Magnetic moments of CoBi2CrO6 (P-1)

The starting structure is that of CoBi2MnO6 (C2), with Mn replaced by Cr.

Method
VASP relaxed the atoms and the lattice in PBE+U, with PBE PAW potentials (O, Cr_pv, Co, Bi), a 520 eV cutoff, Gaussian smearing of 0.05 eV, U = 3.7 eV on Cr d, U = 3.32 eV on Co d and 5×5×3 k-points along the computed cell's own vectors. r2SCAN was run once at that geometry, with no U, from the same starting spins. Its potential for Cr has the 3p shell in the core. The spins are collinear and spin–orbit coupling is left out, so no moment has an orbital part. An atom's moment is the part within a sphere round it, so the atoms' moments needn't add up to the cell's. In a test, such moments on V to Ni lay typically 0.2 to 0.4 μB from measured ordered moments. In a test, a search of spin orders like the one below ended with antiparallel spins for three in four known antiferromagnets, and with parallel ones for seven in eight ferromagnets.

Computing times, on virtual CPUs of a shared Intel Xeon server
Method | k-points | Work | Runs | Total CPU time
PBE+U (VASP) | 5×5×3 | 1 cell of 20 atoms, relaxed | 25 | 16 h
r2SCAN (VASP) | 5×5×3 | 1 cell of 20 atoms, fixed geometry | 1 | 68 min
A total includes any relaxation, mostly from another method's geometry, and further runs for band edges, spin states, other properties or references, whose cells and meshes can differ.

The PBE+U formation energy is against the pure elements, each relaxed by the same method but with no U on Cr or Co. It includes the fitted corrections of Wang et al. (2021) that the Materials Project uses: −0.687 eV for each O, −1.999 eV for each Cr and −1.638 eV for each Co. In a test on known compounds, such values lay typically 0.05 eV per atom from measured enthalpies, and over 0.18 in one case of ten. It doesn't show whether the crystal is stable against other compounds.

Structure
The crystal is triclinic, P-1 (No. 2), with a = 5.518 Å, b = 5.615 Å, c = 9.659 Å, α = 75.4°, β = 75.1°, γ = 60.9°. These and the sites are of the conventional cell, and the computed one has 20 atoms.

Element | Site | Position | Spin moment in PBE+U (μB) | Spin moment in r2SCAN (μB)
O | 2i | 0.4338, 0.3015, 0.3759 | 0.29 | 0.33
O | 2i | 0.0645, 0.6466, 0.1465 | 0.07 | 0.09
O | 2i | 0.5982, 0.1837, 0.6657 | 0.09 | 0.08
O | 2i | 0.5912, 0.1087, 0.0881 | 0.08 | 0.09
O | 2i | 0.0414, 0.1674, 0.1493 | 0.09 | 0.11
O | 2i | 0.0904, 0.7099, 0.5821 | 0.09 | 0.08
Cr | 1a | 0, 0, 0 | 3.01 | 2.95
Cr | 1h | 1/2, 1/2, 1/2 | −2.78 | −2.63
Co | 2i | 0.2610, 0.2512, 0.2560 | 3.04 | 2.97
Bi | 2i | 0.6497, 0.6649, 0.1218 | 0.01 | 0.00
Bi | 2i | 0.0850, 0.0817, 0.6423 | 0.00 | −0.01

Results
Net spin moment of the 20-atom cell: PBE+U gives 8.00 μB, r2SCAN gives 8.00 μB
Formation energy: PBE+U gives −1.688 eV/atom
Volume: PBE+U gives 12.48 Å³ per atom

In PBE+U the state given has antiparallel spins that don't cancel, and a gap at the computed k-points. Its spins started with sizes of 4 μB on Cr and 4 μB on Co. The crystal was first relaxed from a start with parallel spins, and two other patterns of signs were then tried at that geometry. The lower lay 2 meV per atom of Co or Cr below the first state, so it was relaxed in its turn and is the one given. The first had parallel spins, with a net moment of 14.00 μB for this cell. So small a difference leaves the true order open. The same was done from low starting moments on Co, which ended 13 meV per atom higher, with no moment on Co. The relaxation kept the symmetry of the atoms and their starting spins. Any distortions of under 0.02 Å were then averaged out. The crystal started in the space group C2 and ended in P-1. That change may belong to this one state at 0 K, and need not be seen in a sample.